Cd4Zn3HgSe4Te4 (Cm)

This crystal was derived from CdZnSeTe (R3m; itself made from ZnTe by substitution) by replacing 25% of the Zn by Hg in an ordered pattern.

Structure relaxed by PBEsol in the program VASP. Also run on that structure: the hybrid HSE06 (VASP) and r2SCAN (VASP). Relaxed separately: the machine-learned potential MACE-MPA-0+D3(BJ).

Computing times, on virtual CPUs of a shared AMD EPYC server
Method | k-points | One run
PBEsol (VASP) | 6×4×6 | 3.4 min on 12 CPUs
r2SCAN (VASP) | 6×4×6 | 24 min on 16 CPUs
HSE06 (VASP) | 3×2×3 | 19 min on 16 CPUs
MACE-MPA-0+D3(BJ) | n/a | under 1 s on 1 CPU
One run is the wall time to compute the 16-atom cell from scratch, at fixed geometry with those k-points, plus any analysis of its bands, orbitals and charges, which differs between methods.

Spin-orbit coupling is left out of the properties listed below, though the crystal holds Hg and Te.

Monoclinic, Cm (No. 8), with a = 28.669 Å, b = 4.318 Å, c = 7.488 Å, β = 95.1°
Hg 2a (0.8033, 0, 0.933)
Zn 2a (0.2998, 0, 0.433), 2a (0.1884, 0, 0.067), 2a (0.6902, 0, 0.561)
Se 2a (0.2736, 0, 0.108), 2a (0.7757, 0, 0.576), 2a (0.1689, 0, 0.723), 2a (0.6648, 0, 0.223)
Cd 2a (0.9354, 0, 0.320), 2a (0.4385, 0, 0.803), 2a (0.0773, 0, 0.690), 2a (0.5729, 0, 0.192)
Te 2a (0.9007, 0, 0.966), 2a (0.3923, 0, 0.464), 2a (0.5356, 0, 0.841), 2a (0.0327, 0, 0.348)

Hg has 3 Se at 2.70 to 2.72 and 1 Te at 2.78 Å.

Method | Band gap (eV) | Formation energy (eV/atom) | Volume per atom (Å³)
PBEsol | 0.00 | −0.399 | 28.85
HSE06 | 0.65 | n/a | n/a
MACE-MPA-0+D3(BJ) | n/a | −0.390 | 29.60
r2SCAN | 0.19 | n/a | n/a

It has no band gap in PBEsol.

At 0 K, MACE-MPA-0+D3(BJ) finds a vibration that is very soft or unstable.